Computed properties of GaAl4Sb2N3 (C2)

GaAl4Sb2N3 was derived from GaAl4P5 (I-4; itself made from AlP by substitution) by replacing 60% of the P by N in an ordered pattern, then replacing P by Sb.

Structure relaxed by r2SCAN in our DFT code. Relaxed separately: PBEsol (our DFT code) and the machine-learned potential PET-OMAD-S.

Computing times, on virtual CPUs of a shared Intel Xeon server
Method | k-points | One run
r2SCAN (our DFT code) | 8×8×8 | 3.2 min on 2 CPUs
r2SCAN (VASP) | 8×8×8 | not given
PBEsol (our DFT code) | 8×8×8 | 2.8 min on 1 CPU
rSCAN (VASP) | 8×8×8 | not given
mTASK (VASP) | 8×8×8 | not given
HSE06 (our DFT code) | 4×4×4 | 89 s on 2 CPUs
HISS+SOC (our DFT code) | 4×4×4 | 5.9 min on 4 CPUs
PET-OMAD-S | n/a | under 1 s on 1 CPU
One run is the wall time to compute the 10-atom cell from scratch, at fixed geometry with those k-points, plus any analysis of its bands, orbitals and charges, which differs between methods.

A machine-learned potential finds that this structure, once disturbed, distorts and gains at least 5 meV per atom. The density of states is a broadened average over interpolated bands, and can be 20% or more from the value at the Fermi level itself.

The crystal is monoclinic (C2). Its primitive cell in POSCAR format:
GaAl4Sb2N3
1.0
-0.9055 2.1636 -6.3598
-1.0089 2.1173 6.3598
5.9546 0.0945 -0.0471
Al N Sb Ga
4 3 2 1
Direct
0.1795 0.7371 0.816
0.6852 0.9838 0.6334
0.3504 0.0517 0.3666
0.9211 0.3635 0.184
0.9979 0.3814 0.8902
0.2606 0.7606 0.5
0.4912 0.1077 0.1098
0.6642 0.5922 0.7098
0.8824 0.9544 0.2902
0.3176 0.3176 0

Method | Formation energy (eV/atom) | Volume per atom (Å³) | Density of states at E_F (states/eV per atom) | Highest phonon at Γ (cm⁻¹)
r2SCAN | −0.541 | 16.33 | 0.21 | n/a
PBEsol | −0.479 | 16.22 | 0.24 | 743
PET-OMAD-S | −0.502 | 16.21 | n/a | 735

It has no band gap in r2SCAN.

At 0 K, PBEsol finds it unstable, with imaginary vibration at the zone centre (down to 86i cm⁻¹).